Relaxed structures: Mg3Ag3Sn

One point defect at a time was put into Mg3Ag3Sn: Mg vacancy; Sn vacancy. The perfect cell has 28 atoms. Its lattice was held, and the atoms relaxed.

Mg3Ag3Sn (P63/m), relaxed in r2SCAN:
{"group": "P6_3/m", "cell": {"a": 8.104, "c": 4.794}, "sites": [["Ag", "6h", 0.0447, 0.2291, 0.75], ["Mg", "6h", 0.0915, 0.4444, 0.25], ["Sn", "2d", "1/3", "2/3", 0.75]]}

Mg3Ag3Sn (P63/m), relaxed in PBEsol:
{"group": "P6_3/m", "cell": {"a": 8.027, "c": 4.786}, "sites": [["Ag", "6h", 0.0463, 0.8166, 0.25], ["Mg", "6h", 0.0919, 0.6483, 0.75], ["Sn", "2c", "1/3", "2/3", 0.25]]}

A neutral Mg vacancy in Mg3Ag3Sn (P63/m), 28-atom cell, relaxed in r2SCAN:
27
Lattice="8.1035 0 0 -4.0518 7.0179 0 0 0 9.5886" pbc="T T T"
Ag 0.633 1.69 1.199
Mg 5.858 2.336 1.199
Mg 2.974 3.867 1.199
Sn -0.08 4.629 1.199
Ag -2.821 5.739 1.199
Ag 2.612 6.678 1.199
Mg 0.759 6.451 3.411
Ag 1.723 0.332 3.561
Ag 6.998 1.275 3.598
Sn 3.974 2.326 3.568
Mg 1.035 3.143 3.628
Mg -1.903 4.499 3.609
Ag 3.504 5.428 3.612
Mg 3.266 0.656 5.993
Ag 0.536 1.565 5.993
Mg 5.919 2.475 5.993
Mg 3.034 3.895 5.993
Sn 0.019 4.735 5.993
Ag -2.924 5.749 5.993
Ag 2.297 6.683 5.993
Ag 1.723 0.332 8.425
Ag 6.998 1.275 8.387
Sn 3.974 2.326 8.418
Mg 1.035 3.143 8.357
Mg -1.903 4.499 8.377
Ag 3.504 5.428 8.374
Mg 0.759 6.451 8.574

A neutral Mg vacancy in Mg3Ag3Sn (P63/m), 28-atom cell, relaxed in PBEsol:
27
Lattice="8.0272 0 0 -4.0136 6.9518 0 0 0 9.5725" pbc="T T T"
Ag 0.637 1.668 1.197
Mg 5.816 2.312 1.197
Mg 2.959 3.833 1.197
Sn -0.073 4.6 1.197
Ag -2.783 5.698 1.197
Ag 2.581 6.606 1.197
Mg 0.762 6.38 3.418
Ag 1.701 0.335 3.559
Ag 6.926 1.262 3.592
Sn 3.935 2.299 3.553
Mg 1.017 3.11 3.615
Mg -1.888 4.468 3.602
Ag 3.474 5.371 3.606
Mg 3.217 0.652 5.983
Ag 0.524 1.565 5.983
Mg 5.858 2.442 5.983
Mg 3.003 3.861 5.983
Sn 0.016 4.684 5.983
Ag -2.896 5.698 5.983
Ag 2.282 6.614 5.983
Ag 1.701 0.335 8.407
Ag 6.926 1.262 8.374
Sn 3.935 2.299 8.412
Mg 1.017 3.11 8.35
Mg -1.888 4.468 8.364
Ag 3.474 5.371 8.36
Mg 0.762 6.38 8.547

A neutral Sn vacancy in Mg3Ag3Sn (P63/m), 28-atom cell, relaxed in r2SCAN:
{"group": "P-6", "cell": {"a": 8.104, "c": 9.589}, "sites": [["Ag", "3j", 0.4348, 0.2893, 0], ["Ag", "3k", 0.4386, 0.2912, 0.5], ["Ag", "6l", 0.4802, 0.1033, 0.2474], ["Mg", "3j", 0.1108, 0.4111, 0], ["Mg", "3k", 0.1125, 0.4239, 0.5], ["Mg", "6l", 0.0157, 0.7815, 0.2443], ["Sn", "1b", 0, 0, 0.5], ["Sn", "2h", "1/3", "2/3", 0.2504]]}

A neutral Sn vacancy in Mg3Ag3Sn (P63/m), 28-atom cell, relaxed in PBEsol:
{"group": "P-6", "cell": {"a": 8.027, "c": 9.573}, "sites": [["Ag", "3j", 0.438, 0.2921, 0], ["Ag", "3k", 0.4373, 0.2893, 0.5], ["Ag", "6l", 0.482, 0.1025, 0.2481], ["Mg", "3j", 0.1085, 0.4052, 0], ["Mg", "3k", 0.1123, 0.4244, 0.5], ["Mg", "6l", 0.0127, 0.7806, 0.2435], ["Sn", "1b", 0, 0, 0.5], ["Sn", "2h", "1/3", "2/3", 0.2486]]}
